Relaxed structures: CuGe3As4

In CuGe3As4, one As atom in 16 (site 1 of 3) was replaced by P, Ga or Sb. All runs used one cell of 32 atoms, in which the atoms and the lattice relaxed.

CuGe3As4 (Pmn21), relaxed in r2SCAN (doubtful: the k-mesh, or the interpolation on it, may be too coarse):
{"group": "Pmn2_1", "cell": {"a": 8.407, "b": 6.645, "c": 6.438}, "sites": [["As", "2a", 0, 0.168, 0.8797], ["As", "2a", 0, 0.8297, 0.3647], ["As", "4b", 0.2407, 0.6805, 0.8797], ["Cu", "2a", 0, 0.8313, 0.9983], ["Ge", "2a", 0, 0.179, 0.4958], ["Ge", "4b", 0.2479, 0.6727, 0.4942]]}

CuGe3As4 (Pmn21), relaxed in PBEsol (doubtful: the k-mesh, or the interpolation on it, may be too coarse):
{"group": "Pmn2_1", "cell": {"a": 8.305, "b": 6.671, "c": 6.447}, "sites": [["As", "2a", 0, 0.1622, 0.8806], ["As", "2a", 0, 0.8331, 0.362], ["As", "4b", 0.2384, 0.6803, 0.8794], ["Cu", "2a", 0, 0.8301, 0.9993], ["Ge", "2a", 0, 0.1802, 0.4966], ["Ge", "4b", 0.2479, 0.6714, 0.4944]]}

CuGe3As4 (Pmn21), relaxed in r2SCAN+D3(BJ)-ATM:
{"group": "Pmn2_1", "cell": {"a": 8.405, "b": 6.599, "c": 6.393}, "sites": [["As", "2a", 0, 0.1689, 0.8806], ["As", "2a", 0, 0.8288, 0.3655], ["As", "4b", 0.2406, 0.6812, 0.8797], ["Cu", "2a", 0, 0.8306, 0.9981], ["Ge", "2a", 0, 0.1796, 0.4955], ["Ge", "4b", 0.2479, 0.673, 0.4936]]}

CuGe3As4 (Pmn21), relaxed in HSE06:
{"group": "Pmn2_1", "cell": {"a": 8.497, "b": 6.629, "c": 6.398}, "sites": [["As", "2a", 0, 0.1741, 0.8799], ["As", "2a", 0, 0.8283, 0.3697], ["As", "4b", 0.244, 0.6806, 0.8795], ["Cu", "2a", 0, 0.8319, 0.9973], ["Ge", "2a", 0, 0.1796, 0.495], ["Ge", "4b", 0.2479, 0.6732, 0.4926]]}

CuGe3As4 (Pmn21), relaxed in HISS:
{"group": "Pmn2_1", "cell": {"a": 8.439, "b": 6.586, "c": 6.363}, "sites": [["As", "2a", 0, 0.1761, 0.8789], ["As", "2a", 0, 0.8281, 0.3711], ["As", "4b", 0.2454, 0.68, 0.8789], ["Cu", "2a", 0, 0.8323, 0.9974], ["Ge", "2a", 0, 0.1788, 0.4952], ["Ge", "4b", 0.2478, 0.6728, 0.4929]]}

P substituting for As (site 1 of 3) in CuGe3As4 (Pmn21), 1 in 16, relaxed in r2SCAN (doubtful: the k-mesh, or the interpolation on it, may be too coarse):
32
Lattice="0 6.6114 6.4194 0 -6.6091 6.4169 8.3932 -0.0011 -6.4182" pbc="T T T"
As 6.234 2.161 -2.437
Ge 6.283 -4.447 0.047
Ge 4.225 -1.186 0.033
Ge 6.283 2.167 0.042
As 2.013 -2.096 0.747
As 6.381 4.515 0.748
As 6.389 -2.109 0.802
As 4.196 1.129 0.878
Cu 4.231 -5.489 3.234
Ge 2.043 -2.202 3.226
Cu 4.162 1.121 3.235
Ge 0 1.202 3.228
Ge 6.351 4.408 3.227
Ge 6.341 -2.084 3.288
Ge 2.052 4.526 3.29
As 2.172 -4.543 3.986
As 4.129 -1.12 3.984
As 6.222 2.067 3.988
As 2.16 2.163 3.981
As 4.264 5.49 3.985
As 0 -1.117 4.079
Cu 0 5.493 6.282
Cu 0 -1.116 6.427
Ge 2.11 -4.445 6.465
Ge 4.168 -1.185 6.451
Ge 2.111 2.168 6.46
As 0 -5.523 7.179
As 2.004 -2.108 7.22
As 0 1.105 7.209
As 4.197 1.13 7.296
Ge 0 1.092 9.683
P 0 -1.145 10.456

P substituting for As (site 1 of 3) in CuGe3As4 (Pmn21), 1 in 16, relaxed in PBEsol (doubtful: the k-mesh, or the interpolation on it, may be too coarse):
32
Lattice="0 6.6244 6.4265 0 -6.6174 6.4191 8.315 -0.0035 -6.4228" pbc="T T T"
As 6.164 2.156 -2.436
Ge 6.226 -4.444 0.042
Ge 4.173 -1.194 0.031
Ge 6.222 2.174 0.044
As 1.972 -2.1 0.75
As 6.344 -2.107 0.797
As 6.343 4.521 0.753
As 4.151 1.116 0.898
Cu 4.191 -5.487 3.233
Ge 2.037 -2.2 3.229
Cu 4.124 1.134 3.237
Ge 0 1.198 3.227
Ge 6.278 4.421 3.233
Ge 6.296 -2.103 3.282
Ge 2.019 4.518 3.285
As 2.17 -4.544 3.987
As 4.12 -1.09 3.981
As 6.145 2.077 3.991
As 2.151 2.16 3.987
As 4.195 5.531 3.985
As 0 -1.112 4.091
Cu 0 5.495 6.286
Cu 0 -1.12 6.421
Ge 2.089 -4.441 6.464
Ge 4.142 -1.191 6.453
Ge 2.093 2.177 6.467
As 0 -5.562 7.175
As 1.971 -2.104 7.219
As 0 1.079 7.211
As 4.164 1.12 7.321
Ge 0 1.112 9.687
P 0 -1.121 10.481

P substituting for As (site 1 of 3) in CuGe3As4 (Pmn21), 1 in 16, relaxed in HSE06:
32
Lattice="0 6.5996 6.3915 0 -6.6016 6.3934 8.4623 0.001 -6.3925" pbc="T T T"
As 6.303 2.163 -2.43
Ge 4.271 -1.187 0.036
Ge 6.338 2.166 0.042
Ge 6.331 -4.442 0.061
As 2.055 -2.087 0.738
As 6.407 4.514 0.737
As 6.415 -2.109 0.812
As 4.24 1.136 0.844
Cu 4.263 -5.49 3.226
Ge 2.042 -2.212 3.21
Cu 4.199 1.11 3.225
Ge 0 1.215 3.219
Ge 6.42 4.388 3.209
Ge 6.372 -2.068 3.295
Ge 2.09 4.532 3.294
As 2.161 -4.543 3.977
As 4.13 -1.158 3.969
As 0 -1.115 4.045
As 6.301 2.058 3.976
As 2.159 2.162 3.963
As 4.333 5.443 3.968
Cu 0 5.495 6.252
Ge 4.191 -1.188 6.428
Cu 0 -1.117 6.419
Ge 2.124 2.165 6.434
Ge 2.132 -4.443 6.454
As 0 -5.478 7.154
As 2.047 -2.11 7.204
As 0 1.138 7.182
As 4.222 1.135 7.236
Ge 0 1.075 9.651
P 0 -1.168 10.372

P substituting for As (site 1 of 3) in CuGe3As4 (Pmn21), 1 in 16, relaxed in HISS:
32
Lattice="0 6.5619 6.3454 0 -6.5616 6.3448 8.4149 -0.0002 -6.3451" pbc="T T T"
As 6.282 2.156 -2.408
Ge 4.247 -1.175 0.034
Ge 6.304 2.152 0.043
Ge 6.293 -4.419 0.058
As 2.061 -2.084 0.739
As 6.354 4.478 0.739
As 6.363 -2.107 0.805
As 4.219 1.129 0.828
Cu 4.237 -5.45 3.202
Ge 2.032 -2.194 3.19
Cu 4.178 1.112 3.202
Ge 0 1.206 3.19
Ge 6.383 4.368 3.19
Ge 6.336 -2.058 3.268
Ge 2.079 4.504 3.268
As 2.132 -4.504 3.947
As 4.107 -1.155 3.944
As 6.283 2.057 3.947
As 2.133 2.156 3.937
As 4.307 5.407 3.944
As 0 -1.105 4.004
Cu 0 5.457 6.216
Ge 2.122 -4.419 6.403
Ge 4.168 -1.175 6.38
Cu 0 -1.116 6.372
Ge 2.111 2.152 6.388
As 0 -5.435 7.099
As 2.052 -2.107 7.15
As 0 1.138 7.134
As 4.196 1.129 7.173
Ge 0 1.065 9.579
P 0 -1.161 10.288

Ga substituting for As (site 1 of 3) in CuGe3As4 (Pmn21), 1 in 16, relaxed in r2SCAN (doubtful: the k-mesh, or the interpolation on it, may be too coarse):
32
Lattice="0 6.8536 6.5843 0 -6.8595 6.5903 7.9868 0.0029 -6.5873" pbc="T T T"
As 5.866 2.229 -2.517
Ge 5.971 -4.564 -0.01
Ge 4.002 -1.213 -0.017
Ge 5.988 2.294 -0.023
As 1.921 -2.226 0.821
As 6.062 -2.243 0.828
As 6.066 4.63 0.818
As 4.012 1.09 0.905
Cu 3.951 -5.748 3.269
Ge 2.004 -2.278 3.308
Ge 6.081 -2.278 3.342
Cu 4.036 1.108 3.266
Ge 0 1.245 3.309
Ge 1.905 4.579 3.339
Ge 5.983 4.579 3.305
As 2.052 -4.597 4.077
As 4.021 -1.107 4.086
As 2.121 2.227 4.07
As 5.935 2.259 4.074
As 3.965 5.749 4.083
As 0 -1.079 4.203
Ge 2.016 -4.567 6.578
Ge 3.985 -1.216 6.57
Cu 0 -1.138 6.573
Ge 1.999 2.292 6.564
Cu 0 5.724 6.691
As 0 -5.772 7.417
As 1.925 -2.246 7.415
As 0 1.09 7.404
As 3.975 1.087 7.493
Ge 0 1.128 9.912
Ga 0 -1.095 10.955

Ga substituting for As (site 1 of 3) in CuGe3As4 (Pmn21), 1 in 16, relaxed in PBEsol (doubtful: a reported test of magnetic order or of stability may not show what is said of it):
32
Lattice="0 6.846 6.5661 0 -6.8484 6.5685 7.9565 0.0012 -6.5673" pbc="T T T"
As 5.828 2.223 -2.512
Ge 5.948 -4.553 -0.013
Ge 3.991 -1.215 -0.022
Ge 5.962 2.286 -0.023
As 1.911 -2.228 0.817
As 6.058 -2.233 0.826
As 6.046 4.619 0.816
As 3.99 1.084 0.913
Cu 3.934 -5.738 3.256
Ge 1.998 -2.27 3.301
Ge 6.069 -2.274 3.337
Cu 4.023 1.109 3.255
Ge 0 1.256 3.296
Ge 1.888 4.574 3.336
Ge 5.959 4.577 3.299
As 2.055 -4.594 4.059
As 4.014 -1.089 4.064
As 2.129 2.222 4.055
As 5.902 2.253 4.058
As 3.943 5.758 4.063
As 0 -1.068 4.189
Ge 3.965 -1.216 6.545
Cu 0 -1.136 6.54
Ge 1.994 2.285 6.545
Ge 2.008 -4.554 6.555
Cu 0 5.71 6.696
As 0 -5.775 7.381
As 1.899 -2.234 7.393
As 0 1.067 7.379
As 3.966 1.083 7.48
Ge 0 1.127 9.883
Ga 0 -1.082 10.944

Ga substituting for As (site 1 of 3) in CuGe3As4 (Pmn21), 1 in 16, relaxed in HSE06:
32
Lattice="0 6.8469 6.5675 0 -6.866 6.5872 8.0466 0.0096 -6.5773" pbc="T T T"
As 5.923 2.229 -2.511
Ge 6.011 -4.571 -0.004
Ge 4.031 -1.22 -0.017
Ge 6.034 2.294 -0.022
As 6.084 -2.253 0.824
As 1.954 -2.229 0.826
As 6.092 4.628 0.816
As 4.046 1.093 0.869
Cu 3.976 -5.755 3.268
Ge 2.022 -2.28 3.31
Ge 6.127 -2.289 3.338
Cu 4.07 1.101 3.258
Ge 0 1.249 3.311
Ge 1.92 4.567 3.328
Ge 6.025 4.577 3.3
As 2.053 -4.592 4.079
As 4.055 -1.137 4.087
As 2.124 2.219 4.067
As 5.993 2.265 4.069
As 3.992 5.72 4.077
As 0 -1.085 4.173
Ge 2.035 -4.581 6.573
Ge 4.015 -1.23 6.56
Cu 0 -1.147 6.571
Ge 2.013 2.284 6.555
Cu 0 5.722 6.706
As 0 -5.74 7.421
As 1.962 -2.262 7.401
As 0 1.117 7.39
As 4.001 1.083 7.447
Ge 0 1.133 9.895
Ga 0 -1.101 10.946

Ga substituting for As (site 1 of 3) in CuGe3As4 (Pmn21), 1 in 16, relaxed in HISS:
32
Lattice="0 6.7657 6.5024 0 -6.7973 6.5352 8.0357 0.0158 -6.5188" pbc="T T T"
As 5.926 2.207 -2.483
Ge 5.999 -4.535 0.003
Ge 4.024 -1.206 -0.014
Ge 6.024 2.265 -0.02
As 1.961 -2.204 0.819
As 6.061 -2.235 0.814
As 4.044 1.094 0.848
As 6.075 4.578 0.803
Cu 3.973 -5.69 3.247
Cu 4.062 1.092 3.23
Ge 2.02 -2.26 3.283
Ge 6.113 -2.265 3.307
Ge 0 1.231 3.287
Ge 1.922 4.516 3.291
Ge 6.016 4.522 3.267
As 2.11 2.191 4.036
As 5.992 2.234 4.037
As 3.988 5.641 4.039
As 2.043 -4.548 4.053
As 0 -1.084 4.129
As 4.048 -1.14 4.055
Ge 2.036 -4.551 6.522
Ge 4.011 -1.222 6.505
Cu 0 -1.146 6.523
Ge 2.012 2.249 6.498
Cu 0 5.65 6.632
As 1.975 -2.251 7.333
As 0 1.124 7.323
As 0 -5.664 7.365
As 3.992 1.078 7.367
Ge 0 1.118 9.809
Ga 0 -1.104 10.828

Sb substituting for As (site 1 of 3) in CuGe3As4 (Pmn21), 1 in 16, relaxed in r2SCAN (doubtful: the k-mesh, or the interpolation on it, may be too coarse):
32
Lattice="0 6.6919 6.4788 0 -6.6994 6.4867 8.4185 0.0037 -6.4827" pbc="T T T"
As 6.206 2.076 -2.463
Ge 6.282 -4.515 0.021
Ge 4.182 -1.196 0.017
Ge 6.296 2.2 0.024
As 6.374 -2.155 0.741
As 2.044 -2.154 0.832
As 6.374 4.541 0.828
As 4.225 1.13 0.863
Cu 4.166 -5.583 3.226
Ge 6.276 -2.305 3.213
Cu 4.252 1.113 3.222
Ge 2.143 4.39 3.209
Ge 2.144 -2.142 3.317
Ge 0 1.179 3.284
Ge 6.275 4.554 3.313
As 2.207 -4.494 4.015
As 4.286 -1.109 4.024
As 2.212 2.072 4.02
As 6.211 2.202 4.011
As 4.132 5.586 4.02
As 0 -1.146 4.123
Ge 2.136 -4.518 6.504
Ge 4.236 -1.2 6.5
Cu 0 -1.132 6.495
Ge 2.122 2.196 6.507
Cu 0 5.564 6.688
As 2.044 -2.159 7.224
As 0 1.126 7.233
As 0 -5.548 7.29
As 4.194 1.126 7.345
Ge 0 1.349 9.703
Sb 0 -1.12 10.666

Sb substituting for As (site 1 of 3) in CuGe3As4 (Pmn21), 1 in 16, relaxed in PBEsol (doubtful: the k-mesh, or the interpolation on it, may be too coarse):
32
Lattice="0 6.7323 6.4896 0 -6.7396 6.4973 8.2957 0.0037 -6.4934" pbc="T T T"
As 6.088 2.099 -2.468
Ge 6.189 -4.535 0.025
Ge 4.134 -1.208 0.01
Ge 6.208 2.227 0.015
As 1.999 -2.17 0.829
As 6.301 -2.176 0.751
As 6.297 4.566 0.825
As 4.172 1.113 0.881
Cu 4.102 -5.61 3.222
Ge 6.164 -2.317 3.224
Cu 4.194 1.126 3.218
Ge 2.132 4.419 3.22
Ge 2.089 -2.182 3.314
Ge 0 1.214 3.285
Ge 6.207 4.554 3.31
As 2.189 -4.528 4.03
As 4.186 -1.074 4.024
As 2.207 2.095 4.026
As 6.107 2.208 4.026
As 4.11 5.662 4.02
As 0 -1.11 4.16
Ge 2.106 -4.538 6.519
Cu 0 -1.153 6.51
Ge 4.162 -1.212 6.504
Ge 2.088 2.223 6.508
Cu 0 5.592 6.689
As 1.995 -2.18 7.244
As 0 1.088 7.232
As 0 -5.623 7.3
As 4.124 1.11 7.374
Ge 0 1.352 9.707
Sb 0 -1.105 10.695

Sb substituting for As (site 1 of 3) in CuGe3As4 (Pmn21), 1 in 16, relaxed in r2SCAN+D3(BJ)-ATM:
32
Lattice="0 6.6386 6.4235 0 -6.6492 6.4347 8.4276 0.0053 -6.4291" pbc="T T T"
As 6.213 2.047 -2.441
Ge 6.295 -4.48 0.021
Ge 4.18 -1.191 0.02
Ge 6.298 2.176 0.031
As 6.38 -2.129 0.73
As 2.048 -2.135 0.828
As 4.218 1.13 0.848
As 6.38 4.509 0.822
Cu 4.171 -5.536 3.203
Ge 6.293 -2.295 3.187
Cu 4.257 1.108 3.197
Ge 2.135 4.349 3.182
Ge 2.159 -2.112 3.3
Ge 0 1.162 3.267
Ge 6.269 4.532 3.294
As 2.211 -4.461 3.978
As 4.311 -1.109 3.987
As 2.214 2.042 3.989
As 6.216 2.183 3.973
As 4.117 5.535 3.981
As 0 -1.158 4.078
Ge 2.132 -4.485 6.45
Ge 4.248 -1.196 6.449
Cu 0 -1.128 6.44
Ge 2.13 2.171 6.46
Cu 0 5.511 6.637
As 0 -5.501 7.23
As 2.047 -2.134 7.159
As 0 1.126 7.164
As 4.209 1.125 7.277
Ge 0 1.351 9.622
Sb 0 -1.114 10.574

Sb substituting for As (site 1 of 3) in CuGe3As4 (Pmn21), 1 in 16, relaxed in HSE06:
32
Lattice="0 6.6584 6.4081 0 -6.6781 6.4286 8.5423 0.0098 -6.4184" pbc="T T T"
As 6.344 2.055 -2.434
Ge 6.385 -4.491 0.024
Ge 4.221 -1.197 0.022
Ge 6.382 2.182 0.047
As 6.439 -2.129 0.718
As 2.111 -2.15 0.844
As 4.263 1.141 0.814
As 6.431 4.518 0.834
Cu 4.239 -5.569 3.209
Ge 6.414 -2.317 3.179
Cu 4.303 1.099 3.199
Ge 2.128 4.352 3.169
Ge 2.231 -2.096 3.326
Ge 0 1.124 3.269
Ge 6.311 4.572 3.315
As 2.222 -4.469 3.968
As 0 -1.216 4.007
As 4.425 -1.155 3.981
As 2.198 2.045 3.984
As 6.32 2.2 3.957
As 4.117 5.514 3.971
Ge 2.157 -4.501 6.442
Ge 4.321 -1.207 6.44
Cu 0 -1.115 6.403
Ge 2.16 2.172 6.466
Cu 0 5.521 6.652
As 2.104 -2.139 7.136
As 0 -5.49 7.222
As 4.279 1.131 7.233
As 0 1.164 7.162
Ge 0 1.37 9.617
Sb 0 -1.115 10.547

Sb substituting for As (site 1 of 3) in CuGe3As4 (Pmn21), 1 in 16, relaxed in HISS:
32
Lattice="0 6.6194 6.3778 0 -6.6365 6.3955 8.4777 0.0085 -6.3867" pbc="T T T"
As 6.302 2.05 -2.412
Ge 6.351 -4.455 0.016
Ge 4.184 -1.187 0.019
Ge 6.317 2.164 0.052
As 6.378 -2.118 0.721
As 2.106 -2.147 0.842
As 4.208 1.131 0.803
As 6.371 4.481 0.833
Cu 4.204 -5.538 3.192
Ge 6.363 -2.304 3.164
Cu 4.274 1.09 3.183
Ge 2.115 4.324 3.156
Ge 2.211 -2.084 3.303
Ge 0 1.121 3.263
Ge 6.267 4.544 3.294
As 2.187 -4.436 3.949
As 6.291 2.192 3.94
As 0 -1.202 3.981
As 4.39 -1.16 3.967
As 2.176 2.041 3.975
As 4.088 5.468 3.958
Ge 2.127 -4.464 6.403
Ge 4.293 -1.195 6.406
Cu 0 -1.097 6.372
Ge 2.161 2.155 6.438
Cu 0 5.486 6.608
As 2.1 -2.127 7.107
As 0 1.181 7.122
As 0 -5.453 7.201
As 4.27 1.123 7.19
Ge 0 1.352 9.556
Sb 0 -1.108 10.483
